Relaxed structures from a DFT study of Mg on Ta's site in LiTaO3 (R3c)

They can include metastable forms and reference structures, such as a clean host or a free molecule. Learned potentials proposed many of the starting structures, and made any amorphous part.

A periodic cell (Li16MgO48Ta15, charge +1), relaxed in r2SCAN:
80
Lattice="5.1374 -8.8982 0 -5.1374 -8.8982 0 -5.1374 -2.9661 -9.201" pbc="T T T"
Li -0.083 -11.83 -9.192
Li -2.764 -16.409 -9.14
Li -2.534 -7.402 -9.138
Ta -5.316 -6.228 -8.745
Ta -7.509 -10.394 -8.613
Ta -5.115 -14.822 -8.497
Ta -2.546 -10.402 -8.463
O -6.771 -15.055 -7.553
O -6.561 -11.715 -7.602
O -1.574 -11.738 -7.607
O -4.138 -16.181 -7.541
O -1.643 -15.044 -7.511
O -4.453 -13.322 -7.506
O -4.196 -10.552 -7.498
O -7.097 -8.888 -7.518
O -1.944 -8.822 -7.521
O -4.186 -7.2 -7.539
O -4.021 -19.865 -7.34
Li -7.35 -13.385 -6.887
Li -2.496 -13.369 -6.948
Li -5.144 -8.876 -6.816
Li -0.081 -8.833 -6.719
O -3.772 -3.34 -6.65
Ta -2.624 -16.313 -6.167
Ta -5.084 -11.832 -6.196
Ta -2.583 -7.387 -6.21
Mg -0.462 -11.743 -6.006
O -6.182 -13.133 -5.255
O -3.246 -5.771 -5.328
O -3.636 -17.641 -5.236
O -3.294 -14.816 -5.201
O -1.092 -13.33 -5.177
O -3.495 -12.047 -5.171
O -5.765 -10.336 -5.205
O -0.87 -10.127 -5.165
O -3.615 -8.672 -5.228
O -6.106 -7.634 -5.211
O -0.979 -7.529 -5.194
O -3.592 -2.998 -5.219
Li -5.163 -14.795 -4.67
Li -5.142 -5.923 -4.701
Li -2.542 -19.191 -4.612
Li -2.668 -10.318 -4.506
Ta -2.482 -13.377 -3.934
Ta -0.099 -8.993 -3.913
Ta -5.15 -8.855 -3.884
Ta -2.586 -4.509 -3.887
O -1.611 -5.806 -2.96
O -1.975 -2.917 -2.98
O -1.651 -18.024 -2.916
O 0.91 -13.558 -2.919
O -4.289 -13.541 -2.943
Li -5.151 -11.825 -2.905
O -1.979 -11.844 -2.861
O -4.131 -10.19 -2.933
O 0.967 -10.239 -2.911
O 0.675 -7.377 -2.949
O -4.488 -7.343 -2.929
O -1.616 -14.712 -2.849
O -1.674 -9.075 -2.806
Li -0.019 -11.869 -2.27
Li -2.592 -7.416 -2.324
Li 2.595 -7.477 -2.247
Ta 0.146 -6.006 -1.772
Ta -0.045 -14.834 -1.59
Ta -2.597 -10.393 -1.554
Ta 2.547 -10.384 -1.6
O 1.917 -8.843 -0.655
O -0.97 -7.301 -0.688
O -1.02 -16.162 -0.618
O -0.63 -13.299 -0.626
O 1.566 -11.723 -0.63
O -0.94 -10.604 -0.601
O -3.26 -8.891 -0.553
O 1.632 -6.106 -0.625
O -0.84 -4.569 -0.643
O -3.636 -11.663 -0.506
O -3.561 -6.229 -0.535
O -0.957 -1.704 -0.55
Li 0.036 -8.934 -0.001

A periodic cell (Li16MgO48Ta15, charge -1), relaxed in r2SCAN:
80
Lattice="5.1374 -8.8982 0 -5.1374 -8.8982 0 -5.1374 -2.9661 -9.201" pbc="T T T"
Li 0.035 -11.888 -9.058
Li -5.133 -11.807 -9.127
Li -2.514 -7.549 -9.068
Ta -5.133 -14.839 -8.463
Ta -5.319 -6.18 -8.519
Ta -2.52 -10.475 -8.448
Ta -7.723 -10.388 -8.448
O -3.912 -4.754 -8.24
O -1.508 -11.775 -7.57
O -4.173 -19.547 -7.523
O -4.13 -16.176 -7.496
O -6.764 -15.089 -7.497
O -4.458 -13.337 -7.491
O -6.652 -11.703 -7.523
O -4.18 -10.632 -7.487
O -1.924 -8.882 -7.515
O -7.053 -8.819 -7.518
O -4.193 -7.337 -7.498
O -1.674 -14.978 -7.405
Li -5.136 -8.98 -6.851
Li -0.009 -9.02 -6.924
Li -7.642 -13.309 -6.816
Li -2.476 -13.268 -6.774
Ta -5.126 -11.907 -6.168
Ta -2.553 -7.447 -6.158
Ta -2.601 -16.334 -6.136
Mg -0.05 -11.771 -6.087
O -3.425 -3.294 -5.263
O -3.547 -17.718 -5.213
O -6.116 -13.235 -5.233
O -3.493 -12.085 -5.18
O -5.766 -10.365 -5.195
O -3.572 -8.775 -5.196
O -6.084 -7.649 -5.178
O -0.915 -7.594 -5.202
O -3.251 -5.951 -5.219
O -3.256 -14.842 -5.15
O -1.058 -13.237 -5.145
O -0.755 -10.241 -5.137
Li -2.598 -10.41 -4.735
Li -2.564 -1.619 -4.651
Li -0.023 -14.811 -4.575
Li -0.034 -5.925 -4.526
Ta 0.021 -9.004 -3.976
Ta -2.48 -13.365 -3.9
Ta -5.137 -8.914 -3.858
Ta -2.641 -4.42 -3.941
O -1.633 -18.027 -2.879
O -1.575 -14.716 -2.865
O 0.904 -13.578 -2.896
O -4.205 -13.54 -2.876
O 0.98 -10.263 -2.89
O -4.132 -10.234 -2.857
O -1.624 -8.994 -2.863
O -4.486 -7.384 -2.912
O 0.695 -7.398 -2.939
O -1.538 -5.77 -2.949
O -1.942 -2.924 -2.927
O -1.98 -11.836 -2.768
Li -5.181 -11.906 -2.453
Li -0.002 -11.915 -2.229
Li 2.58 -7.441 -2.205
Li -2.558 -7.287 -2.213
Ta -2.451 -10.213 -1.669
Ta 0.068 -6.047 -1.705
Ta -0.017 -14.859 -1.572
Ta 2.566 -10.414 -1.576
O -3.199 -8.782 -0.659
O -0.987 -16.193 -0.608
O -0.643 -13.317 -0.596
O 1.56 -11.749 -0.61
O -0.903 -10.563 -0.583
O 1.919 -8.883 -0.619
O -0.995 -7.237 -0.628
O 1.655 -6.178 -0.612
O -3.5 -6.146 -0.612
O -0.67 -4.445 -0.641
O -0.954 -1.769 -0.576
O -3.509 -11.474 -0.269
Li 2.472 -13.432 -0.053

A periodic cell (Li16MgO48Ta15, charge -2, atomic moments summing to 0.8 μB), relaxed in r2SCAN:
80
Lattice="5.1374 -8.8982 0 -5.1374 -8.8982 0 -5.1374 -2.9661 -9.201" pbc="T T T"
Li -5.162 -11.84 -9.163
Li -2.613 -7.458 -9.164
Li -7.664 -7.396 -9.197
Li -0.029 -11.86 -8.96
Ta -5.165 -14.832 -8.46
Ta -5.113 -5.894 -8.457
Ta -7.759 -10.378 -8.445
Ta -2.572 -10.403 -8.447
O -4.223 -19.412 -7.552
O -4.477 -4.411 -7.559
O -4.153 -16.132 -7.474
O -6.8 -15.005 -7.492
O -1.649 -15.014 -7.506
O -4.503 -13.289 -7.511
O -6.717 -11.688 -7.482
O -1.623 -11.705 -7.534
O -4.243 -10.574 -7.496
O -7.048 -8.825 -7.51
O -1.94 -8.829 -7.513
O -4.14 -7.259 -7.499
Li -2.553 -13.304 -6.909
Li -5.129 -8.89 -6.887
Li -0.05 -8.991 -6.806
Li -2.683 -4.362 -6.785
Mg 0.022 -11.808 -6.258
Ta -2.555 -16.318 -6.192
Ta -5.149 -11.876 -6.167
Ta -2.573 -7.408 -6.164
O -3.543 -17.587 -5.179
O -3.131 -14.721 -5.231
O -6.113 -13.193 -5.188
O -3.486 -12.059 -5.202
O -5.789 -10.333 -5.194
O -0.654 -10.235 -5.18
O -3.57 -8.74 -5.192
O -6.049 -7.617 -5.203
O -0.929 -7.572 -5.206
O -3.228 -5.903 -5.188
O -3.44 -3.198 -5.175
O -0.96 -13.263 -5.139
Li -2.521 -10.393 -4.649
Li 2.512 -10.405 -4.58
Li -5.107 -5.965 -4.571
Li -0.04 -5.948 -4.458
Ta -0.054 -8.967 -3.924
Ta -5.152 -8.907 -3.867
Ta -2.645 -4.365 -3.917
Ta -2.621 -13.34 -3.822
O -1.652 -17.98 -2.894
O -4.255 -13.513 -2.913
O 0.877 -13.544 -2.89
O -1.896 -11.81 -2.92
O -4.154 -10.226 -2.892
O 0.997 -10.207 -2.885
O -1.673 -9.076 -2.868
O -4.51 -7.364 -2.903
O 0.619 -7.323 -2.944
O -1.584 -5.747 -2.908
O -1.927 -2.899 -2.874
O -1.62 -14.66 -2.848
Li -2.559 -7.364 -2.252
Li 0.004 -11.85 -2.248
Li 2.478 -7.401 -2.23
Li -0.04 -2.995 -2.189
Ta -0.014 -14.839 -1.562
Ta -2.582 -10.355 -1.574
Ta 2.56 -10.372 -1.564
Ta -0.056 -5.972 -1.59
O -1.006 -16.147 -0.592
O -0.653 -13.297 -0.585
O -3.565 -11.718 -0.633
O 1.552 -11.693 -0.592
O -0.938 -10.582 -0.597
O -3.229 -8.856 -0.589
O 1.895 -8.837 -0.618
O -1.032 -7.276 -0.615
O -3.491 -6.117 -0.617
O 1.617 -6.143 -0.628
O -0.643 -4.395 -0.625
O -0.936 -1.676 -0.601

A periodic cell (Li16MgO48Ta15, charge -3), relaxed in r2SCAN:
80
Lattice="5.1374 -8.8982 0 -5.1374 -8.8982 0 -5.1374 -2.9661 -9.201" pbc="T T T"
Li -5.174 -11.801 -9.18
Li -2.615 -7.453 -9.183
Li -7.658 -7.413 -9.177
Li -0.013 -11.849 -8.906
Ta -5.153 -14.823 -8.459
Ta -7.75 -10.368 -8.448
Ta -2.57 -10.399 -8.445
Ta -5.132 -5.897 -8.446
O -4.211 -19.445 -7.544
O -4.165 -16.156 -7.494
O -6.797 -15.004 -7.494
O -1.668 -15.036 -7.503
O -4.479 -13.299 -7.5
O -6.701 -11.696 -7.508
O -1.612 -11.696 -7.543
O -4.243 -10.568 -7.501
O -7.057 -8.831 -7.507
O -1.937 -8.827 -7.513
O -4.147 -7.264 -7.501
O -4.48 -4.426 -7.538
Li -5.152 -8.886 -6.899
Li -2.447 -13.295 -6.802
Li -0.048 -9.035 -6.797
Li -2.686 -4.331 -6.789
Ta -2.599 -16.3 -6.166
Ta -5.149 -11.877 -6.168
Mg -0.012 -11.853 -6.168
Ta -2.568 -7.398 -6.164
O -3.555 -17.634 -5.193
O -3.27 -14.802 -5.199
O -1.089 -13.253 -5.179
O -6.112 -13.2 -5.202
O -3.514 -12.035 -5.192
O -5.794 -10.327 -5.202
O -0.681 -10.233 -5.172
O -3.578 -8.731 -5.197
O -6.075 -7.607 -5.196
O -0.939 -7.57 -5.196
O -3.242 -5.897 -5.196
O -3.407 -3.19 -5.173
Li -0.023 -14.768 -4.633
Li -2.529 -10.387 -4.627
Li 2.517 -10.408 -4.611
Li -0.011 -5.921 -4.452
Ta -2.484 -13.33 -3.924
Ta -0.055 -8.98 -3.923
Ta -5.153 -8.891 -3.874
Ta -2.637 -4.357 -3.918
O -1.654 -17.98 -2.894
O -1.588 -14.682 -2.862
O -4.219 -13.554 -2.93
O 0.898 -13.538 -2.882
O -1.929 -11.801 -2.884
O -4.161 -10.212 -2.893
O 0.997 -10.227 -2.882
O -1.673 -9.077 -2.858
O -4.494 -7.368 -2.899
O 0.623 -7.371 -2.931
O -1.577 -5.752 -2.934
O -1.906 -2.905 -2.864
Li -0.013 -11.855 -2.27
Li -2.527 -7.35 -2.225
Li 2.485 -7.382 -2.224
Li 0.01 -3.027 -2.221
Ta -0.017 -14.839 -1.569
Ta -2.589 -10.364 -1.569
Ta 2.568 -10.373 -1.565
Ta -0.013 -5.923 -1.639
O -1.003 -16.147 -0.592
O -0.653 -13.291 -0.597
O -3.579 -11.714 -0.619
O 1.56 -11.696 -0.589
O -0.938 -10.577 -0.588
O -3.236 -8.853 -0.591
O 1.894 -8.84 -0.62
O -1.032 -7.24 -0.636
O -3.493 -6.113 -0.618
O 1.631 -6.146 -0.632
O -0.645 -4.39 -0.633
O -0.94 -1.667 -0.584

A periodic cell (Li38MgO114Ta37, charge -3), relaxed in r2SCAN:
190
Lattice="7.706 10.3812 4.6005 12.8434 -1.483 -4.6005 -5.1374 11.8642 -4.6005" pbc="T T T"
Li 7.706 10.385 -9.001
O 8.389 8.918 -7.552
O 6.095 10.524 -7.553
O 8.632 11.706 -7.554
Li 5.211 8.935 -6.833
Li 10.203 8.952 -6.822
Li 7.696 13.259 -6.819
Mg 7.706 10.383 -6.27
Ta 10.273 5.929 -6.183
Ta 2.566 10.386 -6.183
Ta 10.279 14.831 -6.183
O 12.204 3.009 -5.222
O 9.271 4.603 -5.221
O 6.778 5.734 -5.225
O 11.926 5.718 -5.228
O 4.467 7.45 -5.215
O 9.643 7.439 -5.204
O 11.867 9.045 -5.214
O 1.557 9.062 -5.227
O -0.929 10.177 -5.221
O 4.188 10.179 -5.204
O 1.919 11.92 -5.223
O 12.197 11.905 -5.225
O 4.144 13.512 -5.224
O 9.288 13.533 -5.203
O 11.931 14.628 -5.222
O 6.786 14.657 -5.214
O 9.638 16.371 -5.228
O 11.846 17.966 -5.22
O 6.687 9.056 -5.092
O 9.365 10.162 -5.093
O 7.067 11.933 -5.096
Li 10.279 2.959 -4.561
Li 7.718 7.452 -4.632
Li 5.162 11.838 -4.629
Li -0.009 11.866 -4.561
Li 10.239 11.857 -4.615
Li 12.85 16.322 -4.561
Li 2.566 7.43 -4.547
Li 12.834 7.407 -4.548
Li 7.72 16.311 -4.548
Ta 12.869 4.445 -3.894
Ta 7.702 4.465 -3.874
Ta -0.018 8.881 -3.893
Ta 5.208 8.89 -3.925
Ta 10.246 8.965 -3.923
Ta 2.582 13.345 -3.873
Ta 7.662 13.294 -3.923
Ta 12.832 13.339 -3.874
Ta 10.265 17.822 -3.893
Ta 10.293 -0.037 -3.846
Ta -2.613 13.351 -3.846
Ta 15.436 17.835 -3.845
Li 7.707 10.383 -3.604
O 8.607 -0.193 -2.921
O 5.795 1.538 -2.925
O 10.919 1.532 -2.908
O 3.576 3.125 -2.924
O 8.706 3.133 -2.924
O 13.847 3.118 -2.917
O 6.055 4.248 -2.929
O 11.203 4.247 -2.931
O 3.213 5.965 -2.91
O 8.344 5.978 -2.909
O 13.504 5.973 -2.922
O 0.985 7.568 -2.92
O 6.105 7.556 -2.851
O 11.308 7.564 -2.917
O -1.658 8.699 -2.919
O 3.463 8.673 -2.918
O 8.624 8.674 -2.908
O 13.779 8.702 -2.91
O 0.643 10.424 -2.931
O 5.765 10.445 -2.911
O 10.955 10.414 -2.855
O 16.057 10.439 -2.926
O -1.567 12.027 -2.906
O 3.57 12.035 -2.907
O 8.729 12.034 -2.91
O 13.845 12.023 -2.927
O 0.925 13.143 -2.925
O 11.202 13.14 -2.909
O 6.057 13.184 -2.853
O 16.322 13.152 -2.924
O -1.906 14.892 -2.922
O 3.217 14.882 -2.929
O 8.347 14.914 -2.919
O 13.485 14.876 -2.926
O 0.999 16.462 -2.923
O 6.125 16.484 -2.908
O 11.271 16.481 -2.929
O 16.415 16.453 -2.919
O 3.484 17.589 -2.925
O 8.627 17.612 -2.921
O 13.764 17.593 -2.908
O 10.928 19.336 -2.92
Li 7.71 1.49 -2.263
Li 0 5.925 -2.261
Li 15.418 5.938 -2.261
Li 10.275 5.95 -2.277
Li 2.583 10.372 -2.277
Li 0.002 14.824 -2.263
Li 10.259 14.823 -2.277
Li 15.403 14.832 -2.264
Li 7.697 19.284 -2.26
Li 5.134 5.92 -2.244
Li 12.855 10.386 -2.244
Li 5.126 14.84 -2.243
Ta 0.009 2.95 -1.573
Ta 5.137 2.952 -1.569
Ta 10.287 2.972 -1.591
Ta 12.803 7.42 -1.607
Ta 17.992 7.432 -1.573
Ta 2.592 7.45 -1.608
Ta 7.691 7.46 -1.58
Ta 10.244 11.831 -1.579
Ta -0.003 11.853 -1.59
Ta 5.183 11.856 -1.58
Ta 15.425 11.872 -1.568
Ta 2.556 16.322 -1.568
Ta 7.723 16.278 -1.607
Ta 12.833 16.323 -1.591
Ta 5.118 20.765 -1.573
O 1.93 0.05 -0.614
O 4.151 1.64 -0.632
O 1.67 2.776 -0.635
O 6.795 2.767 -0.625
O 4.499 4.502 -0.627
O 9.629 4.503 -0.629
O 1.567 6.099 -0.627
O 6.713 6.091 -0.605
O 11.844 6.084 -0.611
O 4.213 7.21 -0.607
O 9.35 7.211 -0.617
O 14.487 7.209 -0.628
O 12.202 8.946 -0.608
O 1.916 8.952 -0.613
O 17.314 8.96 -0.636
O 4.138 10.546 -0.616
O 14.405 10.546 -0.625
O 19.544 10.548 -0.613
O 1.652 11.661 -0.627
O 11.92 11.67 -0.607
O 17.056 11.676 -0.632
O 4.487 13.391 -0.607
O 9.631 13.393 -0.618
O 14.759 13.403 -0.626
O 1.567 14.981 -0.624
O 6.705 14.996 -0.606
O 11.839 14.988 -0.627
O 4.216 16.103 -0.626
O 9.361 16.116 -0.612
O 1.913 17.835 -0.633
O 7.066 17.844 -0.629
O 4.136 19.414 -0.634
O 1.645 20.553 -0.614
O 7.038 8.914 -0.539
O 9.313 10.539 -0.538
O 6.769 11.697 -0.539
Li 2.582 4.459 0.032
Li 7.71 4.451 0.035
Li 15.399 8.906 0.032
Li 2.569 13.345 0.034
Li 12.841 13.351 0.034
Li 5.138 17.782 0.033
Li 5.123 8.901 0.055
Li 10.281 8.885 0.055
Li 7.715 13.36 0.055
Ta 5.151 5.936 0.716
Ta 10.267 5.937 0.716
Ta 2.574 10.387 0.716
Ta 7.705 10.382 0.699
Ta 12.833 10.394 0.716
Ta 5.131 14.818 0.716
Ta 10.274 14.825 0.716
O 3.495 5.733 1.675
O 5.78 7.461 1.691
O 10.916 7.471 1.672
O 3.577 9.06 1.674
O 8.702 9.061 1.702
O 13.838 9.063 1.676
O 6.062 10.182 1.701
O 11.2 10.178 1.691
O 8.353 11.909 1.7
O 6.136 13.513 1.692
O 8.623 14.621 1.672
O 5.783 16.356 1.674
Li 7.702 7.411 2.352
Li 5.134 11.87 2.352
Li 10.279 11.865 2.351

A periodic cell (Li38MgO114Ta37, charge -1), relaxed in r2SCAN:
190
Lattice="7.706 10.3812 4.6005 12.8434 -1.483 -4.6005 -5.1374 11.8642 -4.6005" pbc="T T T"
Li 7.706 10.368 -9.12
O 8.394 8.973 -7.6
O 6.027 10.489 -7.598
O 8.618 11.758 -7.574
Li 5.098 8.881 -6.988
Li 10.246 8.875 -7.01
Li 7.684 13.317 -6.849
Mg 7.591 10.523 -6.418
Ta 10.271 5.896 -6.194
Ta 2.596 10.393 -6.188
Ta 10.277 14.84 -6.184
O 4.685 7.564 -5.257
O 11.67 9.139 -5.253
O 4.288 10.167 -5.252
O 12.201 3.021 -5.228
O 9.274 4.584 -5.225
O 6.816 5.71 -5.24
O 11.941 5.724 -5.245
O 9.639 7.402 -5.182
O 1.607 9.077 -5.205
O -0.922 10.181 -5.231
O 1.933 11.908 -5.22
O 12.175 11.946 -5.235
O 6.997 12.049 -5.207
O 4.131 13.512 -5.209
O 9.282 13.544 -5.209
O 6.78 14.72 -5.22
O 11.924 14.659 -5.216
O 9.638 16.391 -5.232
O 11.834 17.982 -5.219
O 7.287 9.107 -4.994
O 8.62 9.85 -4.861
Li 10.269 2.941 -4.566
Li 12.819 7.434 -4.593
Li -0.016 11.871 -4.588
Li 5.152 11.863 -4.62
Li 12.874 16.363 -4.59
Li 7.759 7.29 -4.525
Li 2.549 7.405 -4.543
Li 7.724 16.32 -4.543
Li 10.322 12.053 -4.428
Ta 7.619 13.306 -3.966
Ta 10.274 -0.016 -3.871
Ta 7.696 4.433 -3.864
Ta 12.809 4.442 -3.872
Ta -0.013 8.881 -3.915
Ta 2.563 13.349 -3.871
Ta -2.626 13.383 -3.874
Ta 12.85 13.357 -3.892
Ta 10.265 17.797 -3.879
Ta 15.457 17.863 -3.859
Ta 10.233 8.807 -3.849
Ta 5.112 8.921 -3.83
Li 7.764 10.352 -3.112
O 5.765 1.535 -2.95
O 13.723 8.679 -2.957
O 10.814 10.453 -3.021
O 8.595 -0.178 -2.928
O 10.906 1.545 -2.924
O 3.573 3.14 -2.95
O 8.694 3.11 -2.917
O 13.831 3.139 -2.917
O 6.044 4.249 -2.936
O 11.164 4.257 -2.935
O 3.221 6.018 -2.95
O 8.316 5.961 -2.907
O 13.479 5.975 -2.921
O 11.252 7.531 -2.913
O 1.034 7.587 -2.938
O 6.133 7.595 -2.894
O -1.643 8.679 -2.926
O 3.516 8.733 -2.914
O 0.596 10.433 -2.912
O 16.026 10.435 -2.947
O 5.8 10.471 -2.94
O -1.611 12.04 -2.927
O 3.546 12.024 -2.913
O 13.829 12.026 -2.94
O 8.705 12.08 -2.931
O 0.892 13.145 -2.929
O 11.201 13.149 -2.931
O 6.029 13.188 -2.871
O 16.314 13.15 -2.925
O -1.912 14.912 -2.933
O 3.197 14.882 -2.933
O 8.339 14.938 -2.939
O 13.503 14.894 -2.925
O 0.98 16.466 -2.913
O 6.113 16.48 -2.893
O 11.28 16.508 -2.899
O 16.428 16.477 -2.92
O 3.475 17.585 -2.918
O 8.618 17.623 -2.932
O 13.774 17.601 -2.946
O 10.908 19.347 -2.937
O 8.689 8.608 -2.732
Li 7.685 1.484 -2.265
Li -0.006 5.935 -2.28
Li 5.131 5.925 -2.262
Li 15.414 5.934 -2.27
Li 12.802 10.387 -2.3
Li -0.009 14.84 -2.274
Li 5.11 14.847 -2.254
Li 10.253 14.835 -2.303
Li 15.425 14.836 -2.265
Li 7.702 19.28 -2.261
Li 10.232 5.911 -2.226
Li 2.524 10.412 -2.246
Ta -0.004 2.96 -1.59
Ta 5.121 2.964 -1.578
Ta 10.267 2.964 -1.573
Ta 2.545 7.387 -1.557
Ta 12.852 7.402 -1.573
Ta 17.979 7.44 -1.583
Ta -0.051 11.884 -1.616
Ta 5.152 11.882 -1.58
Ta 10.227 11.856 -1.584
Ta 15.401 11.87 -1.58
Ta 2.554 16.339 -1.569
Ta 7.719 16.26 -1.621
Ta 12.893 16.319 -1.611
Ta 5.125 20.78 -1.593
Ta 7.671 7.422 -1.518
O 1.666 2.789 -0.663
O 17.299 8.975 -0.664
O 11.907 11.632 -0.672
O 17.044 11.672 -0.655
O 1.927 0.066 -0.642
O 4.139 1.641 -0.649
O 6.777 2.751 -0.636
O 4.468 4.499 -0.632
O 9.617 4.504 -0.63
O 6.682 6.038 -0.607
O 1.572 6.076 -0.616
O 11.838 6.093 -0.61
O 4.212 7.214 -0.634
O 9.324 7.186 -0.57
O 14.491 7.233 -0.627
O 1.908 8.941 -0.644
O 12.182 8.94 -0.643
O 9.278 10.548 -0.588
O 14.4 10.529 -0.635
O 4.103 10.556 -0.636
O 19.539 10.562 -0.625
O 1.576 11.64 -0.625
O 6.751 11.69 -0.57
O 4.463 13.396 -0.611
O 9.636 13.409 -0.629
O 14.74 13.388 -0.624
O 1.561 14.984 -0.627
O 6.698 14.995 -0.608
O 11.851 15.048 -0.626
O 4.211 16.104 -0.627
O 9.363 16.118 -0.628
O 1.92 17.848 -0.639
O 7.088 17.858 -0.636
O 4.142 19.431 -0.646
O 1.641 20.557 -0.643
O 7.002 8.902 -0.532
Li 2.571 4.445 0.048
Li 7.7 4.43 0.041
Li 10.263 8.888 0.039
Li 15.409 8.916 0.036
Li 2.54 13.335 0.028
Li 12.818 13.346 0.023
Li 7.703 13.36 0.041
Li 5.152 17.792 0.005
Li 5.093 8.905 0.062
Ta 5.133 5.928 0.722
Ta 10.264 5.933 0.734
Ta 2.55 10.384 0.707
Ta 7.686 10.385 0.696
Ta 12.843 10.379 0.703
Ta 5.117 14.821 0.712
Ta 10.27 14.849 0.706
O 3.47 5.742 1.664
O 5.756 7.463 1.678
O 10.916 7.469 1.672
O 3.553 9.062 1.66
O 8.701 9.076 1.684
O 13.845 9.068 1.686
O 6.045 10.191 1.686
O 11.193 10.175 1.66
O 8.339 11.922 1.675
O 6.13 13.515 1.679
O 8.627 14.644 1.663
O 5.783 16.351 1.672
Li 5.11 11.872 2.339
Li 10.271 11.872 2.331
Li 7.689 7.423 2.352
